Relaxed structures: Mg4AlSn

One point defect at a time was put into Mg4AlSn: Al vacancy; Sn vacancy; H interstitial. The perfect cell has 24 atoms. Its lattice was held, and the atoms relaxed.

A neutral Al vacancy in Mg4AlSn (P4/mmm), 24-atom cell, relaxed in r2SCAN (VASP):
{"group": "I4/mmm", "cell": {"a": 9.418, "c": 13.479}, "sites": [["Al", "2b", 0, 0, 0.5], ["Al", "4c", 0, 0.5, 0], ["Mg", "16n", 0, 0.2497, 0.3794], ["Mg", "16n", 0, 0.2561, 0.1219], ["Sn", "8f", 0.25, 0.25, 0.25]]}

A neutral Al vacancy in Mg4AlSn (P4/mmm), 24-atom cell, relaxed in PBEsol (VASP):
{"group": "I4/mmm", "cell": {"a": 9.405, "c": 13.455}, "sites": [["Al", "2b", 0, 0, 0.5], ["Al", "4c", 0, 0.5, 0], ["Mg", "16n", 0, 0.2504, 0.379], ["Mg", "16n", 0, 0.2525, 0.1207], ["Sn", "8f", 0.25, 0.25, 0.25]]}

A neutral Sn vacancy in Mg4AlSn (P4/mmm), 24-atom cell, relaxed in r2SCAN (VASP):
{"group": "I4/mmm", "cell": {"a": 9.418, "c": 13.479}, "sites": [["Al", "8f", 0.25, 0.25, 0.25], ["Mg", "16n", 0, 0.2504, 0.3712], ["Mg", "16n", 0, 0.2521, 0.132], ["Sn", "2b", 0, 0, 0.5], ["Sn", "4c", 0, 0.5, 0]]}

A neutral Sn vacancy in Mg4AlSn (P4/mmm), 24-atom cell, relaxed in PBEsol (VASP):
{"group": "I4/mmm", "cell": {"a": 9.405, "c": 13.455}, "sites": [["Al", "8f", 0.25, 0.25, 0.25], ["Mg", "16n", 0, 0.2452, 0.1275], ["Mg", "16n", 0, 0.2515, 0.3707], ["Sn", "2b", 0, 0, 0.5], ["Sn", "4c", 0, 0.5, 0]]}

A neutral H interstitial in Mg4AlSn (P4/mmm), 24-atom cell, relaxed in r2SCAN (VASP):
25
Lattice="9.4183 0 0 0 -9.4183 0 -4.7091 -4.7091 -6.7393" pbc="T T T"
Al -0.006 -9.402 -6.694
Al 4.733 -9.334 -6.687
Al -0.073 -4.722 -6.687
H 5.202 -5.191 -5.202
Mg -0.026 -11.761 -5.074
Mg 4.697 -11.661 -5.084
Mg 2.353 -9.381 -5.074
Mg 2.254 -4.686 -5.084
Mg -2.338 -9.407 -5.049
Mg 0 -7.07 -5.049
Mg 4.756 -7.134 -4.964
Mg -2.273 -4.745 -4.964
Sn 2.35 -11.757 -3.375
Sn 2.369 -7.023 -3.329
Sn 7.034 -2.359 -3.329
Sn 7.131 -7.12 -3.205
Mg 2.373 -9.406 -1.623
Mg 4.705 -7.06 -1.558
Mg 2.366 -4.66 -1.595
Mg 7.071 -4.694 -1.558
Mg -0.001 -2.362 -1.623
Mg 4.671 -2.355 -1.595
Mg 6.974 -9.486 -1.532
Mg 0.079 -6.963 -1.532
Al 9.412 -9.401 -0.003

A neutral H interstitial in Mg4AlSn (P4/mmm), 24-atom cell, relaxed in PBEsol (VASP):
25
Lattice="9.4049 0 0 0 -9.4049 0 -4.7025 -4.7025 -6.7274" pbc="T T T"
Al 0.001 -9.395 -6.68
Al 4.729 -9.336 -6.671
Al -0.058 -4.718 -6.671
Mg -0.015 -11.751 -5.062
Mg 4.707 -11.668 -5.076
Mg 2.357 -9.379 -5.062
H 5.067 -5.056 -5.111
Mg 2.274 -4.696 -5.076
Mg -2.332 -9.395 -5.04
Mg 0.001 -7.062 -5.04
Mg 4.744 -7.107 -4.98
Mg -2.287 -4.733 -4.98
Sn 2.36 -11.754 -3.369
Sn 2.365 -7.028 -3.32
Sn 7.038 -2.355 -3.32
Sn 7.107 -7.097 -3.222
Mg 2.385 -9.407 -1.615
Mg 4.699 -7.055 -1.557
Mg 2.368 -4.667 -1.589
Mg 7.065 -4.688 -1.557
Mg 0.013 -2.374 -1.615
Mg 4.678 -2.357 -1.589
Mg 6.968 -9.457 -1.542
Mg 0.063 -6.957 -1.542
Al 0 -9.394 -0.026
